Ag2Pb2Se3 (C2/m)

This crystal was derived from Li2Sn2Se3 (C2/m) by replacing Sn by Pb, then replacing Li by Ag.

The geometry is from r2SCAN (our DFT code, 500 eV cutoff) under symmetry constraints. Single-point runs followed with the hybrid HSE06 (VASP). Values from PBEsol (our DFT code) and r2SCAN+SOC (our DFT code) follow a separate relaxation.

Computing times, on virtual CPUs of a shared AMD EPYC server
Method | k-points | One run
r2SCAN (our DFT code) | 7×7×5 | 88 s on 1 CPU
PBEsol (our DFT code) | 7×7×5 | 39 s on 1 CPU
r2SCAN+SOC (our DFT code) | 7×7×5 | 1.7 min on 2 CPUs
TM (VASP) | 7×7×5 | not given
DD-PBE0 (VASP) | 4×4×3 | not given
HSE06 (VASP) | 4×4×3 | not given
One run is the wall time to compute the 7-atom cell from scratch, at fixed geometry with those k-points, plus any analysis of its bands, orbitals and charges, which differs between methods. One run of DD-PBE0 (VASP) leaves out the run for its permittivity.

{"space_group": "C2/m (No. 12)", "abc_angstrom": [13.334, 4.469, 7.241], "angles": [90, 118.7, 90], "sites": [["Ag", "4i", 0.2192, 0, 0.078], ["Se", "2a", 0, 0, 0], ["Se", "4i", 0.2009, 0, 0.6763], ["Pb", "4i", 0.5872, 0, 0.3298]]}

Pb has 5 Se at 2.85 to 3.15 Å.

Property | Method and value
Band gap (eV) | r2SCAN gives 0.57, HSE06 gives 0.87, PBEsol gives 0.00, r2SCAN+SOC gives 0.21
Formation energy (eV/atom) | r2SCAN gives −0.394, PBEsol gives −0.266, r2SCAN+SOC gives −0.336
Volume per atom (Å³) | r2SCAN gives 27.03, PBEsol gives 24.75, r2SCAN+SOC gives 27.06
Bulk modulus (GPa) | PBEsol gives 31
Harmonic-mean electron mass (m_e) | r2SCAN gives 0.198
Harmonic-mean hole mass (m_e) | r2SCAN gives 0.44
Shear modulus (GPa) | PBEsol gives 14

In r2SCAN the valence edge is mainly Se p; the conduction edge is mainly Pb p. Local-orbital BLYP in the program SIESTA disagrees on the volume per atom, giving 31.57 Å³. BLYP in the program VASP disagrees on the volume per atom, giving 31.52 Å³.

At 0 K, r2SCAN finds a vibration that is very soft or unstable, though PBEsol finds no imaginary vibration at the zone centre.